Trigonal HfZrMo4N6 from first principles

The starting structure is that of MoN (P6_3/mmc), with 1/6 of the Mo replaced by Zr and 1/6 of the Mo replaced by Hf in one ordered arrangement.

Structure relaxed by r2SCAN in our DFT code. Relaxed separately: PBEsol (our DFT code) and the machine-learned potential PET-OMAD-S.

Computing times, on virtual CPUs of a shared Intel Xeon (Granite Rapids) server
Method | k-points | One run
r2SCAN (our DFT code) | 7×7×6 | 2.3 min on 1 CPU
r2SCAN (VASP) | 7×7×6 | not given
PBEsol (our DFT code) | 7×7×6 | 92 s on 1 CPU
r2SCAN+SOC (our DFT code) | 7×7×6 | 15 min on 1 CPU
PET-OMAD-S | n/a | under 1 s on 1 CPU
One run is the wall time to compute the 12-atom cell from scratch, at fixed geometry with those k-points, plus any analysis of its bands, orbitals and charges, which differs between methods.

A machine-learned potential finds that this structure, once disturbed, distorts and gains at least 13 meV per atom. The density of states is a broadened average over interpolated bands, and can be 20% or more from the value at the Fermi level itself. The k-mesh alone can make changes of about 3% in the density of states, so its trend here is hardly resolved.

The crystal is trigonal (P312). Its primitive cell in extended XYZ format, in Å:
12
Lattice="-2.5294 4.381 0 -2.5294 -4.381 0 0 0 5.7512" pbc="T T T"
N -3.355 -2.927 1.477
N -1.671 -0.012 4.274
N -3.387 -0.012 1.477
N -4.213 -1.442 4.274
N -0.846 -1.442 1.477
N -1.704 -2.927 4.274
Zr -2.529 1.46 0
Mo 0 0 0
Mo 0 0 2.876
Mo -2.529 -1.46 2.876
Mo -2.529 1.46 2.876
Hf -2.529 -1.46 0

Method | Formation energy (eV/atom) | Volume per atom (Å³) | Bulk modulus (GPa) | Density of states within 0.4 eV of E_F (states/eV per atom)
r2SCAN | −0.843 | 10.62 | n/a | 0.30
PBEsol | −0.913 | 10.41 | 332 | 0.31
PET-OMAD-S | −0.925 | 10.42 | 307 | n/a

It has no band gap in r2SCAN, and the states at the Fermi level are mainly Mo d.

At 0 K, PBEsol finds no imaginary vibration at the zone centre, though PET-OMAD-S finds it unstable, with imaginary vibration in a supercell of 48 atoms (down to 208i cm⁻¹).